Relaxed structures: Hf3TaMn4

In Hf3TaMn4, every Mn atom was replaced by Ti, Ni or Cu. Each began in the structure of Hf3TaMn4, and the atoms and the lattice relaxed within its symmetry.

Hf3TaTi4 (P4/mmm), held on the lattice of Hf3TaMn4, relaxed in PBEsol (Quantum ESPRESSO):
{"group": "P4/mmm", "cell": {"a": 3.092, "c": 12.405}, "sites": [["Hf", "1a", 0, 0, 0], ["Hf", "2g", 0, 0, 0.253], ["Ta", "1b", 0, 0, 0.5], ["Ti", "2h", 0.5, 0.5, 0.1244], ["Ti", "2h", 0.5, 0.5, 0.3839]]}
